Relaxed structures: Rb2LiRhCl6

Films of Rb2LiRhCl6 with (10-10) faces were cut to different thicknesses. Each has the bulk's composition, and bare surfaces. The in-plane lattice was held at the bulk's, and all atoms relaxed.

Rb2LiRhCl6 (P-3m1), relaxed in PBEsol (GPAW):
{"group": "P-3m1", "cell": {"a": 6.896, "c": 6.015}, "sites": [["Cl", "6i", 0.159, 0.318, 0.7281], ["Li", "1a", 0, 0, 0], ["Rb", "2d", "1/3", "2/3", 0.2817], ["Rh", "1b", 0, 0, 0.5]]}

The (10-10) surface of Rb2LiRhCl6 (P-3m1), 6.0 Å film, relaxed in PBEsol (GPAW):
10
Lattice="6.0149 0 0 0 6.8957 0 0 0 16.9815" pbc="T T F"
Cl 1.596 3.448 6.617
Rb 1.619 0 6.793
Cl 4.351 1.8 7.491
Cl 4.351 5.096 7.491
Li 0 3.448 8.491
Rh 3.007 3.448 8.491
Cl 1.664 1.8 9.491
Cl 1.664 5.096 9.491
Rb 4.396 0 10.188
Cl 4.419 3.448 10.364

The (10-10) surface of Rb2LiRhCl6 (P-3m1), 11.9 Å film, relaxed in PBEsol (GPAW):
20
Lattice="6.0149 0 0 0 6.8957 0 0 0 22.9537" pbc="T T F"
Cl 1.526 3.448 6.564
Rb 1.54 0 6.78
Cl 4.266 1.784 7.491
Cl 4.266 5.111 7.491
Rh 2.917 3.448 8.448
Li 5.905 3.448 8.393
Cl 1.554 1.819 9.449
Cl 1.554 5.077 9.449
Cl 4.313 3.448 10.335
Rb 4.283 0 10.454
Rb 1.732 3.448 12.5
Cl 1.702 0 12.619
Cl 4.461 1.629 13.504
Cl 4.461 5.267 13.504
Rh 3.098 0 14.506
Li 0.11 0 14.56
Cl 1.749 1.663 15.462
Cl 1.749 5.232 15.462
Rb 4.475 3.448 16.173
Cl 4.489 0 16.389

The (10-10) surface of Rb2LiRhCl6 (P-3m1), 17.9 Å film, relaxed in PBEsol (GPAW):
30
Lattice="6.0149 0 0 0 6.8957 0 0 0 28.9259" pbc="T T F"
Cl 1.58 3.448 6.544
Rb 1.593 0 6.759
Cl 4.317 1.783 7.479
Cl 4.317 5.113 7.479
Rh 2.967 3.448 8.43
Li 5.953 3.448 8.374
Cl 1.6 1.819 9.426
Cl 1.6 5.076 9.426
Cl 4.356 3.448 10.323
Rb 4.298 0 10.457
Rb 1.7 3.448 12.464
Cl 1.635 0 12.564
Cl 4.379 1.644 13.509
Cl 4.379 5.252 13.509
Li 0 0 14.463
Rh 3.007 0 14.463
Cl 1.636 1.644 15.417
Cl 1.636 5.252 15.417
Cl 4.38 0 16.362
Rb 4.315 3.448 16.461
Rb 1.717 0 18.469
Cl 1.659 3.448 18.602
Cl 4.415 1.819 19.5
Cl 4.415 5.076 19.5
Rh 3.048 3.448 20.496
Li 0.062 3.448 20.552
Cl 1.698 1.783 21.447
Cl 1.698 5.113 21.447
Rb 4.422 0 22.167
Cl 4.435 3.448 22.382
